Relaxed structures: Y2CuGa

In Y2CuGa, one Ga atom in 8 was replaced by Li, Sn or Hg. All runs used one cell of 32 atoms, in which the atoms and the lattice relaxed.

Y2CuGa (P4/mmm), relaxed in PBEsol:
{"group": "P4/mmm", "cell": {"a": 3.436, "c": 7.142}, "sites": [["Cu", "1c", 0.5, 0.5, 0], ["Ga", "1d", 0.5, 0.5, 0.5], ["Y", "2g", 0, 0, 0.2412]]}

Li substituting for Ga in Y2CuGa (P4/mmm), 1 in 8, relaxed in r2SCAN:
{"group": "I4/mmm", "cell": {"a": 9.897, "c": 14.351}, "sites": [["Cu", "4d", 0, 0.5, 0.25], ["Cu", "4e", 0, 0, 0.2449], ["Cu", "8f", 0.25, 0.25, 0.25], ["Ga", "2b", 0, 0, 0.5], ["Ga", "4c", 0, 0.5, 0], ["Ga", "8h", 0.2414, 0.2414, 0], ["Li", "2a", 0, 0, 0], ["Y", "16n", 0, 0.2486, 0.3718], ["Y", "16n", 0, 0.2535, 0.1326]]}

Li substituting for Ga in Y2CuGa (P4/mmm), 1 in 8, relaxed in PBEsol:
{"group": "I4/mmm", "cell": {"a": 9.76, "c": 14.222}, "sites": [["Cu", "4d", 0, 0.5, 0.25], ["Cu", "4e", 0, 0, 0.2465], ["Cu", "8f", 0.25, 0.25, 0.25], ["Ga", "2b", 0, 0, 0.5], ["Ga", "4c", 0, 0.5, 0], ["Ga", "8h", 0.2429, 0.2429, 0], ["Li", "2a", 0, 0, 0], ["Y", "16n", 0, 0.2491, 0.3718], ["Y", "16n", 0, 0.2534, 0.1318]]}

Sn substituting for Ga in Y2CuGa (P4/mmm), 1 in 8, relaxed in r2SCAN:
{"group": "I4/mmm", "cell": {"a": 9.91, "c": 14.403}, "sites": [["Cu", "4d", 0, 0.5, 0.25], ["Cu", "4e", 0, 0, 0.2525], ["Cu", "8f", 0.25, 0.25, 0.25], ["Ga", "2b", 0, 0, 0.5], ["Ga", "4c", 0, 0.5, 0], ["Ga", "8h", 0.2492, 0.2492, 0.5], ["Sn", "2a", 0, 0, 0], ["Y", "16n", 0, 0.2487, 0.3714], ["Y", "16n", 0, 0.2555, 0.1326]]}

Sn substituting for Ga in Y2CuGa (P4/mmm), 1 in 8, relaxed in PBEsol:
{"group": "I4/mmm", "cell": {"a": 9.754, "c": 14.339}, "sites": [["Cu", "4d", 0, 0.5, 0.25], ["Cu", "4e", 0, 0, 0.2526], ["Cu", "8f", 0.25, 0.25, 0.25], ["Ga", "2b", 0, 0, 0.5], ["Ga", "4c", 0, 0.5, 0], ["Ga", "8h", 0.2499, 0.2499, 0], ["Sn", "2a", 0, 0, 0], ["Y", "16n", 0, 0.2488, 0.3717], ["Y", "16n", 0, 0.2554, 0.1327]]}

Hg substituting for Ga in Y2CuGa (P4/mmm), 1 in 8, relaxed in r2SCAN:
{"group": "I4/mmm", "cell": {"a": 9.897, "c": 14.406}, "sites": [["Cu", "4d", 0, 0.5, 0.25], ["Cu", "4e", 0, 0, 0.2471], ["Cu", "8f", 0.25, 0.25, 0.25], ["Ga", "2b", 0, 0, 0.5], ["Ga", "4c", 0, 0.5, 0], ["Ga", "8h", 0.2498, 0.2498, 0], ["Hg", "2a", 0, 0, 0], ["Y", "16n", 0, 0.2489, 0.3706], ["Y", "16n", 0, 0.2535, 0.1318]]}

Hg substituting for Ga in Y2CuGa (P4/mmm), 1 in 8, relaxed in PBEsol:
{"group": "I4/mmm", "cell": {"a": 9.757, "c": 14.306}, "sites": [["Cu", "4d", 0, 0.5, 0.25], ["Cu", "4e", 0, 0, 0.2475], ["Cu", "8f", 0.25, 0.25, 0.25], ["Ga", "2b", 0, 0, 0.5], ["Ga", "4c", 0, 0.5, 0], ["Ga", "8h", 0.2499, 0.2499, 0], ["Hg", "2a", 0, 0, 0], ["Y", "16n", 0, 0.249, 0.3708], ["Y", "16n", 0, 0.2539, 0.1317]]}
